Crystal record: PdIn3Bi3 (I4mm)

This crystal was built from CuIn3Bi3 (Fmm2; itself made from In by substitution) by replacing Cu by Pd.

How was it computed?
The DFT code relaxed the cell in PBEsol, with the DFT code's soft PAW datasets, plane waves to 420 eV, Gaussian smearing of 0.1 eV. A copy was also relaxed with the machine-learned potential PET-OMAD-S and r2SCAN.

Computing times, on virtual CPUs of a shared AMD EPYC server
Method | k-points | One run
PBEsol | 10×10×10 | 1.8 min on 1 CPU
r2SCAN | 10×10×10 | 83 s on 2 CPUs
HSE06 | 8×8×8 | 1.9 min on 12 CPUs
PET-OMAD-S | n/a | under 1 s on 1 CPU
One run is the wall time to compute the 7-atom cell from scratch, at fixed geometry with those k-points, plus any analysis of its bands, orbitals and charges, which differs between methods.

A machine-learned potential finds that this structure, once disturbed, distorts and gains at least 37 meV per atom. The density of states is a broadened average over interpolated bands, and can be 20% or more from the value at the Fermi level itself.

Where are the atoms?
Tetragonal, I4mm (No. 107), with a = 3.292 Å, c = 32.994 Å
Pd 2a (0, 0, 0.1341)
In 2a (0, 0, 0.0141), 2a (0, 0, 0.4393), 2a (0, 0, 0.5849)
Bi 2a (0, 0, 0.8623), 2a (0, 0, 0.2763), 2a (0, 0, 0.6891)

What does the calculation predict?
Property | Method and value
Formation energy (eV/atom) | PBEsol gives −0.077, PET-OMAD-S gives −0.084, r2SCAN gives −0.025
Volume per atom (Å³) | PBEsol gives 25.54, PET-OMAD-S gives 25.42, r2SCAN gives 26.52
Density of states at E_F (states/eV per atom) | PBEsol gives 0.47, r2SCAN gives 0.45

It has no band gap in PBEsol. It has none in HSE06 either. With 14×14×14 k-points in place of 10×10×10, PBEsol gives a density of states at E_F of 0.54 states/eV per atom.

What is known of its stability?
At 0 K, PET-OMAD-S finds a vibration that is very soft or unstable.